SnPb5SSe5 (Pm)

This crystal was derived from SnGe5SSe5 (Pm; itself made from GeSe by substitution) by replacing Ge by Pb.

How was it computed?
Structure relaxed by PBEsol in the program VASP. Also run on that structure: the hybrid HSE06 (VASP) and r2SCAN (VASP). Relaxed separately: the machine-learned potential SevenNet-0.

Computing times, on virtual CPUs of a shared Intel Xeon server
Method | k-points | One run
PBEsol (VASP) | 5×8×3 | 5.2 min on 2 CPUs
r2SCAN (VASP) | 5×8×3 | 5.7 min on 6 CPUs
MS-PBEl (VASP) | 5×8×3 | 8.8 min on 2 CPUs
HSE06 (VASP) | 3×4×2 | 15 min on 16 CPUs
SevenNet-0 | n/a | under 1 s on 1 CPU
One run is the wall time to compute the 12-atom cell from scratch, at fixed geometry with those k-points, plus any analysis of its bands, orbitals and charges, which differs between methods.

Spin-orbit coupling is left out of the properties listed below, though the crystal holds Pb. The formation energy's elemental references include the S8 molecule.

Where are the atoms?
The crystal is monoclinic, Pm (No. 6), with a = 7.406 Å, b = 4.274 Å, c = 10.471 Å, β = 90.0°. Its sites are S 1b (0.492, 1/2, 0.5044); Pb 1a (0, 0, 0.9992), 1a (0.339, 0, 0.3393), 1a (0.662, 0, 0.6609), 1b (0.501, 1/2, 0.9963), 1b (0.831, 1/2, 0.3375); Se 1a (0.666, 0, 0.1672), 1a (0.004, 0, 0.5047), 1a (0.329, 0, 0.8287), 1b (0.165, 1/2, 0.1718), 1b (0.835, 1/2, 0.8282); Sn 1b (0.176, 1/2, 0.6618). Sn has 1 S at 2.86 and 5 Se at 2.98 to 3.06 Å.

What does the calculation predict?
Band gap (eV): PBEsol gives 0.02, HSE06 gives 0.29, r2SCAN gives 0.16
Formation energy (eV/atom): PBEsol gives −0.522, SevenNet-0 gives −0.545
Volume per atom (Å³): PBEsol gives 27.62, SevenNet-0 gives 29.43
Bulk modulus (GPa): SevenNet-0 gives 38

The PBEsol gap is so narrow that the bands may be crossed or inverted.

What is known of its stability?
At 0 K, SevenNet-0 finds no imaginary vibration in a supercell of 24 atoms.